Relaxed structures: TiO2

Biaxial strain was applied to TiO2 in the (100) plane. Positive strain is tensile. The atoms and the rest of the lattice relaxed, so that the only stress is the imposed one.

TiO2 (P21/c), +1% biaxial strain in the (100) plane, relaxed in PBEsol (VASP):
{"group": "P2_1/c", "cell": {"a": 4.757, "b": 4.915, "c": 5.054, "beta": 100.08}, "sites": [["O", "4e", 0.0644, 0.1723, 0.8482], ["O", "4e", 0.4447, 0.7403, 0.9665], ["Ti", "4e", 0.2783, 0.0561, 0.2147]]}

TiO2 (P21/c), +2% biaxial strain in the (100) plane, relaxed in PBEsol (VASP):
{"group": "P2_1/c", "cell": {"a": 4.741, "b": 4.964, "c": 5.104, "beta": 100.3}, "sites": [["O", "4e", 0.0623, 0.1738, 0.8516], ["O", "4e", 0.4474, 0.7388, 0.9603], ["Ti", "4e", 0.2774, 0.0592, 0.2171]]}

TiO2 (P21/c), +3% biaxial strain in the (100) plane, relaxed in PBEsol (VASP) (doubtful):
{"group": "P2_1/c", "cell": {"a": 4.754, "b": 5.012, "c": 5.155, "beta": 101.09}, "sites": [["O", "4e", 0.0577, 0.1762, 0.8574], ["O", "4e", 0.4543, 0.7353, 0.9477], ["Ti", "4e", 0.2746, 0.0654, 0.2219]]}

TiO2 (P21/c), +3% biaxial strain in the (100) plane, other dimensions held, relaxed in PBEsol (VASP) (doubtful):
{"group": "P2_1/c", "cell": {"a": 4.788, "b": 5.012, "c": 5.154, "beta": 100.33}, "sites": [["O", "4e", 0.0578, 0.1782, 0.8593], ["O", "4e", 0.4562, 0.7353, 0.946], ["Ti", "4e", 0.2738, 0.0649, 0.2222]]}
